Pb7S5Se2 (P-1)

The starting structure is that of PbS (Fm-3m), with 2/7 of the S replaced by Se in one ordered arrangement.

The geometry is from HSE06 (our DFT code, 420 eV cutoff) under symmetry constraints. Values from r2SCAN (our DFT code) and the machine-learned potential SevenNet-l3i5 follow a separate relaxation.

Computing times, on virtual CPUs of a shared AMD EPYC server
Method | k-points | One run
HSE06 (our DFT code) | 6×3×3 | 97 s on 4 CPUs
r2SCAN (our DFT code) | 6×3×3 | 2.2 min on 1 CPU
LAK (VASP) | 6×3×3 | not given
HISS (our DFT code) | 4×2×2 | 88 s on 2 CPUs
SevenNet-l3i5 | n/a | under 1 s on 1 CPU
One run is the wall time to compute the 14-atom cell from scratch, at fixed geometry with those k-points, plus any analysis of its bands, orbitals and charges, which differs between methods. Semilocal runs correct the energies, forces and stresses of HISS (our DFT code) for a coarse k-mesh, and a single run's time leaves them out.

To within 0.02 Å, the relaxed crystal has the higher symmetry C2/m. In a test of crystals so near a higher symmetry, about one in twenty had stopped over 1 meV per atom short of its minimum. Spin-orbit coupling is left out of the properties listed below, though the crystal holds Pb. The formation energy's elemental references include the S8 molecule.

Triclinic, P-1 (No. 2), with a = 4.262 Å, b = 9.526 Å, c = 10.439 Å, α = 68.6°, β = 90.0°, γ = 77.1°
S 1d (1/2, 0, 0), 2i (0.217, 0.566, 0.1483), 2i (0.358, 0.283, 0.5731)
Se 2i (0.927, 0.146, 0.2809)
Pb 2i (0.354, 0.291, 0.0616), 2i (0.073, 0.854, 0.2123), 2i (0.216, 0.569, 0.6391), 1f (1/2, 0, 1/2)

Property | HSE06 | r2SCAN | SevenNet-l3i5
Band gap (eV) | 0.82 | 0.67 | n/a
Formation energy (eV/atom) | −0.576 | −0.685 | −0.546
Volume per atom (Å³) | 27.36 | 27.44 | 27.94
Bulk modulus (GPa) | n/a | n/a | 50
Shear modulus (GPa) | n/a | n/a | 24
Debye temperature from elasticity (K) | n/a | n/a | 194

In HSE06 the gap is nearly direct. PBEsol in our DFT code disagrees on the band gap, giving 0.18 eV. SG4 typically makes a semiconductor's gap 1.2 eV too narrow. SG4 in the program VASP disagrees on the band gap, giving 0.28 eV.

The polar vibrations of monochalcogenides of Ge, Sn or Pb are sensitive to the pseudopotential, the basis and, with a narrow gap or none, the k-mesh. Under one functional, two programs can differ on them by tens of cm⁻¹, and even on whether the cell is stable, so a difference between methods needn't come from the functional. At 0 K, PBEsol in our DFT code finds no imaginary vibration at the zone centre.